Tetragonal Cd2CrO4 from first principles

The starting structure is that of Sr2VO4 (I4/mmm), with Sr replaced by Cd and V replaced by Cr.

Structure relaxed by PBE in the program VASP. Relaxed separately: the machine-learned potential PET-OMat-S.

Computing times, on virtual CPUs of a shared server
Method | k-points | One run
PBE (VASP) | 10×10×10 | 3.3 min on 4 CPUs
r2SCAN (VASP) | 10×10×10 | 5.6 min on 4 CPUs
PET-OMat-S | n/a | under 1 s on 1 CPU
One run is the wall time to compute the 7-atom cell from scratch, at fixed geometry with those k-points, plus any analysis of its bands, orbitals and charges, which differs between methods.

A machine-learned potential finds that this structure, once disturbed, distorts and gains at least 112 meV per atom. The density of states is a broadened average over interpolated bands, and can be 20% or more from the value at the Fermi level itself. PBE often misses the gap of magnetic compounds like this one. The spins were started parallel, and another order may lie lower.

Property | Method and value
Formation energy (eV/atom) | PBE gives −1.243
Spin moment per atom (μB) | PBE gives 0.28
Volume per atom (Å³) | PBE gives 11.93, PET-OMat-S gives 12.09
Bulk modulus (GPa) | PET-OMat-S gives 150
Density of states at E_F (states/eV per atom) | PBE gives 0.33

It has no band gap in PBE, and the states at the Fermi level are mainly Cr d and O p.

At 0 K, PET-OMat-S finds it unstable, with imaginary vibration at the zone centre (down to 76i cm⁻¹).

data_Cd2CrO4
_symmetry_space_group_name_H-M 'I4/mmm'
_symmetry_Int_Tables_number 139
_cell_length_a 3.674
_cell_length_b 3.674
_cell_length_c 12.367
_cell_angle_alpha 90
_cell_angle_beta 90
_cell_angle_gamma 90
loop_
_atom_site_label
_atom_site_fract_x
_atom_site_fract_y
_atom_site_fract_z
O1 0 0 0.1632
O2 0 0.5 0
Cr1 0 0 0
Cd1 0 0 0.3449